Tetragonal Li3PS2Se2 from first principles

This crystal was modelled from Na3PS2Se2 (Fmm2; itself made from Na3PS4 by substitution) by replacing Na by Li, then rearranging the S and Se atoms into a pattern of space group Cmm2.

VASP relaxed the cell in PBE, with PBE PAW potentials (Li_sv, P, S, Se), a 520 eV cutoff, Gaussian smearing of 0.02 eV. That geometry also served for the hybrid PBE0@PBE (GPAW). A copy was also relaxed with the machine-learned potential PET-OMAD-S.

Computing times, on virtual CPUs of a shared Intel Xeon (Granite Rapids) server
Method | k-points | One run
PBE (VASP) | 4×4×3 | not given
r2SCAN+SOC (our DFT code) | 4×4×3 | 8.9 min on 4 CPUs
PBE0@PBE (GPAW) | 2×2×2 | not given
PET-OMAD-S | n/a | under 1 s on 1 CPU
One run is the wall time to compute the 16-atom cell from scratch, at fixed geometry with those k-points, plus any analysis of its bands, orbitals and charges, which differs between methods.

An atom moved by 1.0 Å as the cell relaxed, so its bonds may not be those that it was built with. The cell's proportions changed by 38% as it relaxed. The formation energy's elemental references include orthorhombic P and the S8 molecule.

data_Li3PS2Se2
_symmetry_space_group_name_H-M 'P-42m'
_symmetry_Int_Tables_number 111
_cell_length_a 5.768
_cell_length_b 5.768
_cell_length_c 10.386
_cell_angle_alpha 90
_cell_angle_beta 90
_cell_angle_gamma 90
loop_
_atom_site_label
_atom_site_fract_x
_atom_site_fract_y
_atom_site_fract_z
Li1 0 0 0
Li2 0.5 0.5 0.5
Li3 0 0.5 0.2669
P1 0 0 0.5
P2 0.5 0.5 0
S1 0.2091 0.2091 0.3875
Se1 0.279 0.721 0.1268

Band gap (eV): PBE gives 1.90, PBE0@PBE gives 3.61
Formation energy (eV/atom): PBE gives −0.851, PET-OMAD-S gives −0.844
Volume per atom (Å³): PBE gives 21.59, PET-OMAD-S gives 20.73
Bulk modulus (GPa): PET-OMAD-S gives 31

In PBE the gap is direct in this ordered cell; the valence edge is mainly Se p; the conduction edge is mainly Se p and P s.

At 0 K, PBE in our DFT code finds no imaginary vibration at the zone centre.